Relaxed structures: Ge

One point defect at a time was put into pure Ge: Ge vacancy (site 1 of 2); Ge vacancy (site 2 of 2); Cu interstitial. The perfect cell has 32 atoms. Its lattice was held, and the atoms relaxed.

A neutral Ge vacancy (site 1 of 2) in Ge (P63/mmc), 32-atom cell, spin-polarized, relaxed in PBEsol (GPAW):
{"group": "P3m1", "cell": {"a": 8.033, "c": 13.159}, "sites": [["Ge", "1a", 0, 0, 0.1602], ["Ge", "1a", 0, 0, 0.3499], ["Ge", "1b", "1/3", "2/3", 0.0944], ["Ge", "1b", "1/3", "2/3", 0.5561], ["Ge", "1b", "1/3", "2/3", 0.9076], ["Ge", "1c", "2/3", "1/3", 0.6542], ["Ge", "1c", "2/3", "1/3", 0.8433], ["Ge", "3d", 0.0024, 0.5012, 0.1634], ["Ge", "3d", 0.0318, 0.5159, 0.3556], ["Ge", "3d", 0.1682, 0.3365, 0.8403], ["Ge", "3d", 0.1726, 0.3452, 0.6484], ["Ge", "3d", 0.3306, 0.1653, 0.5924], ["Ge", "3d", 0.3325, 0.1662, 0.9069], ["Ge", "3d", 0.3333, 0.1667, 0.0967], ["Ge", "3d", 0.3388, 0.1694, 0.4055]]}

A neutral Ge vacancy (site 2 of 2) in Ge (P63/mmc), 32-atom cell, relaxed in PBEsol (GPAW):
{"group": "P3m1", "cell": {"a": 8.033, "c": 13.159}, "sites": [["Ge", "1a", 0, 0, 0.1814], ["Ge", "1b", "1/3", "2/3", 0.0937], ["Ge", "1b", "1/3", "2/3", 0.4042], ["Ge", "1b", "1/3", "2/3", 0.5921], ["Ge", "1b", "1/3", "2/3", 0.9067], ["Ge", "1c", "2/3", "1/3", 0.6496], ["Ge", "1c", "2/3", "1/3", 0.8442], ["Ge", "3d", 0.0011, 0.5005, 0.1589], ["Ge", "3d", 0.1655, 0.3311, 0.6545], ["Ge", "3d", 0.1659, 0.3318, 0.8437], ["Ge", "3d", 0.2959, 0.1479, 0.3942], ["Ge", "3d", 0.3273, 0.1637, 0.1003], ["Ge", "3d", 0.3294, 0.1647, 0.5845], ["Ge", "3d", 0.3312, 0.1656, 0.9106], ["Ge", "3d", 0.5024, 0.0048, 0.3479]]}

A neutral Cu interstitial in Ge (P63/mmc), 32-atom cell, relaxed in PBEsol (GPAW):
{"group": "P-6m2", "cell": {"a": 8.033, "c": 13.159}, "sites": [["Cu", "1b", 0, 0, 0.5], ["Ge", "2g", 0, 0, 0.0942], ["Ge", "2h", "1/3", "2/3", 0.1588], ["Ge", "2h", "1/3", "2/3", 0.3461], ["Ge", "2i", "2/3", "1/3", 0.406], ["Ge", "6n", 0.0018, 0.5009, 0.0943], ["Ge", "6n", 0.1651, 0.3303, 0.4047], ["Ge", "6n", 0.3339, 0.1669, 0.1549], ["Ge", "6n", 0.3354, 0.1677, 0.3415]]}
